Relaxed structures: PuRh3

Biaxial strain was applied to PuRh3 in the (111) plane. Positive strain is tensile. The atoms and the rest of the lattice relaxed, so that the only stress is the imposed one.

PuRh3 (Pm-3m), relaxed in SG4 (VASP):
{"group": "Pm-3m", "cell": {"a": 3.931}, "sites": [["Pu", "1a", 0, 0, 0], ["Rh", "3c", 0, 0.5, 0.5]]}

PuRh3 (Pm-3m), relaxed in r2SCAN+SOC (our DFT code):
{"group": "Pm-3m", "cell": {"a": 3.979}, "sites": [["Pu", "1a", 0, 0, 0], ["Rh", "3c", 0, 0.5, 0.5]]}

PuRh3 (Pm-3m), +1.2% biaxial strain in the (111) plane, relaxed in r2SCAN (our DFT code):
{"group": "R-3m", "cell": {"a": 5.681, "c": 6.793}, "sites": [["Pu", "3a", 0, 0, 0], ["Rh", "9e", 0, 0.5, 0]]}

PuRh3 (Pm-3m), +1.2% biaxial strain in the (111) plane, relaxed in PBEsol (our DFT code):
{"group": "R-3m", "cell": {"a": 5.632, "c": 6.726}, "sites": [["Pu", "3a", 0, 0, 0], ["Rh", "9e", 0, 0.5, 0]]}

PuRh3 (Pm-3m), +1.2% biaxial strain in the (111) plane, relaxed in r2SCAN+SOC (our DFT code):
{"group": "R-3m", "cell": {"a": 5.694, "c": 6.81}, "sites": [["Pu", "3a", 0, 0, 0], ["Rh", "9e", 0, 0.5, 0]]}

PuRh3 (Pm-3m), +2.4% biaxial strain in the (111) plane, relaxed in r2SCAN (our DFT code):
{"group": "R-3m", "cell": {"a": 5.748, "c": 6.711}, "sites": [["Pu", "3a", 0, 0, 0], ["Rh", "9e", 0, 0.5, 0]]}

PuRh3 (Pm-3m), +2.4% biaxial strain in the (111) plane, relaxed in PBEsol (our DFT code):
{"group": "R-3m", "cell": {"a": 5.698, "c": 6.638}, "sites": [["Pu", "3a", 0, 0, 0], ["Rh", "9e", 0, 0.5, 0]]}

PuRh3 (Pm-3m), +2.4% biaxial strain in the (111) plane, relaxed in r2SCAN+SOC (our DFT code):
{"group": "R-3m", "cell": {"a": 5.762, "c": 6.73}, "sites": [["Pu", "3a", 0, 0, 0], ["Rh", "9e", 0, 0.5, 0]]}

PuRh3 (Pm-3m), +2.4% biaxial strain in the (111) plane, relaxed in HSE06 (our DFT code) (doubtful: the cells may be in different spin or electronic states, so their differences needn't come from the stated change):
{"group": "R-3m", "cell": {"a": 5.755, "c": 6.877}, "sites": [["Pu", "3a", 0, 0, 0], ["Rh", "9e", 0, 0.5, 0]]}

PuRh3 (Pm-3m), +3.6% biaxial strain in the (111) plane, relaxed in r2SCAN (our DFT code):
{"group": "R-3m", "cell": {"a": 5.816, "c": 6.629}, "sites": [["Pu", "3a", 0, 0, 0], ["Rh", "9e", 0, 0.5, 0]]}

PuRh3 (Pm-3m), +3.6% biaxial strain in the (111) plane, relaxed in PBEsol (our DFT code):
{"group": "R-3m", "cell": {"a": 5.765, "c": 6.554}, "sites": [["Pu", "3a", 0, 0, 0], ["Rh", "9e", 0, 0.5, 0]]}

PuRh3 (Pm-3m), +3.6% biaxial strain in the (111) plane, relaxed in SG4 (VASP):
{"group": "R-3m", "cell": {"a": 5.759, "c": 6.553}, "sites": [["Pu", "3a", 0, 0, 0], ["Rh", "9e", 0, 0.5, 0]]}

PuRh3 (Pm-3m), +3.6% biaxial strain in the (111) plane, relaxed in LDA (our DFT code):
{"group": "R-3m", "cell": {"a": 5.725, "c": 6.504}, "sites": [["Pu", "3a", 0, 0, 0], ["Rh", "9e", 0, 0.5, 0]]}

PuRh3 (Pm-3m), +3.6% biaxial strain in the (111) plane, relaxed in r2SCAN+SOC (our DFT code):
{"group": "R-3m", "cell": {"a": 5.829, "c": 6.65}, "sites": [["Pu", "3a", 0, 0, 0], ["Rh", "9e", 0, 0.5, 0]]}

PuRh3 (Pm-3m), +3.6% biaxial strain in the (111) plane, relaxed in HSE06 (our DFT code) (doubtful: the cells may be in different spin or electronic states, so their differences needn't come from the stated change):
{"group": "R-3m", "cell": {"a": 5.822, "c": 6.811}, "sites": [["Pu", "3a", 0, 0, 0], ["Rh", "9e", 0, 0.5, 0]]}

PuRh3 (Pm-3m), +3.6% biaxial strain in the (111) plane, other dimensions held, relaxed in r2SCAN (our DFT code):
{"group": "R-3m", "cell": {"a": 5.816, "c": 6.875}, "sites": [["Pu", "3a", 0, 0, 0], ["Rh", "9e", 0, 0.5, 0]]}

PuRh3 (Pm-3m), +3.6% biaxial strain in the (111) plane, other dimensions held, relaxed in PBEsol (our DFT code):
{"group": "R-3m", "cell": {"a": 5.765, "c": 6.816}, "sites": [["Pu", "3a", 0, 0, 0], ["Rh", "9e", 0, 0.5, 0]]}

PuRh3 (Pm-3m), +3.6% biaxial strain in the (111) plane, other dimensions held, relaxed in r2SCAN+SOC (our DFT code):
{"group": "R-3m", "cell": {"a": 5.829, "c": 6.891}, "sites": [["Pu", "3a", 0, 0, 0], ["Rh", "9e", 0, 0.5, 0]]}

PuRh3 (Pm-3m), +3.6% biaxial strain in the (111) plane, other dimensions held, relaxed in HSE06 (our DFT code) (doubtful: the cells may be in different spin or electronic states, so their differences needn't come from the stated change):
{"group": "R-3m", "cell": {"a": 5.822, "c": 6.883}, "sites": [["Pu", "3a", 0, 0, 0], ["Rh", "9e", 0, 0.5, 0]]}
